Relaxed structures: HfTiB2

In HfTiB2, every Ti atom was replaced by Sc, V or Zr. Each began in the structure of HfTiB2, and the atoms and the lattice relaxed within its symmetry.

HfScB2 (Pmc21), held on the lattice of HfTiB2, relaxed in PBEsol (VASP):
{"group": "Pmc2_1", "cell": {"a": 3.12, "b": 4.732, "c": 6.277}, "sites": [["B", "2a", 0, 0.3395, 0.0277], ["B", "2b", 0.5, 0.1559, 0.9714], ["Hf", "2a", 0, 0.1277, 0.6769], ["Sc", "2b", 0.5, 0.3719, 0.3239]]}
